Crystal record: Ag3Fe3MnO8 (R-3m)

The starting structure is that of Li3CoNi3O8 (R-3m), with Ni replaced by Fe, Co replaced by Mn, and Li replaced by Ag.

VASP relaxed the atoms and the lattice in PBE+U, with PBE PAW potentials (O, Mn_pv, Fe_pv, Ag), a 520 eV cutoff, Gaussian smearing of 0.05 eV, U = 3.9 eV on Mn d, U = 5.3 eV on Fe d and 5×5×5 k-points along the computed cell's own vectors. r2SCAN was run once at that geometry, with no U, from the same starting spins. The spins are collinear and spin–orbit coupling is left out, so no moment has an orbital part. An atom's moment is the part within a sphere round it, so the atoms' moments needn't add up to the cell's. In a test, such moments on V to Ni lay typically 0.2 to 0.4 μB from measured ordered moments. In a test, a search of spin orders like the one below ended with antiparallel spins for three in four known antiferromagnets, and with parallel ones for seven in eight ferromagnets.

Computing times, on virtual CPUs of a shared Intel Xeon server
Method | k-points | Work | Runs | Total CPU time
PBE+U (VASP) | 5×5×5 | 1 cell of 15 atoms, relaxed | 6 | 90 min
r2SCAN (VASP) | 5×5×5 | 1 cell of 15 atoms, fixed geometry | 1 | 44 min
A total includes any relaxation, mostly from another method's geometry, and further runs for band edges, spin states, other properties or references, whose cells and meshes can differ.

A machine-learned potential finds that the relaxed structure, once disturbed, distorts and gains about 64 meV per atom or more. The PBE+U formation energy is against the pure elements, each relaxed by the same method but with no U on Mn or Fe. It includes the fitted corrections of Wang et al. (2021) that the Materials Project uses: −0.687 eV for each O, −1.668 eV for each Mn and −2.256 eV for each Fe. In a test on known compounds, such values lay typically 0.05 eV per atom from measured enthalpies, and over 0.18 in one case of ten. It doesn't show whether the crystal is stable against other compounds.

The crystal is trigonal, R-3m (No. 166, hexagonal axes), with a = 6.031 Å, c = 17.755 Å. These and the sites are of the conventional cell, and the computed one has 15 atoms.

Element | Site | Position | Spin moment in PBE+U (μB) | Spin moment in r2SCAN (μB)
O | 18h | 0.1576, 0.3152, 0.0586 | 0.22 | 0.24
O | 6c | 0, 0, 0.2755 | 0.25 | 0.32
Mn | 3a | 0, 0, 0 | −3.16 | −2.93
Fe | 9e | 0, 1/2, 0 | 4.27 | 4.11
Ag | 9d | 0, 1/2, 1/2 | 0.04 | 0.04

Net spin moment of the 15-atom cell: PBE+U gives 12.00 μB, r2SCAN gives 12.00 μB
Formation energy: PBE+U gives −1.263 eV/atom
Volume: PBE+U gives 12.43 Å³ per atom

In PBE+U the state given has antiparallel spins that don't cancel, and a gap at the computed k-points. Its spins started with sizes of 5 μB on Mn and 5 μB on Fe. The crystal was first relaxed from a start with parallel spins, and two other patterns of signs were then tried at that geometry. The lower lay 16 meV per atom of Fe or Mn below the first state, so it was relaxed in its turn and is the one given. The first had parallel spins, with a net moment of 18.00 μB for this cell. An order that wasn't tried may lie lower. The relaxation kept the symmetry of the atoms and their starting spins. Any distortions of under 0.02 Å were then averaged out.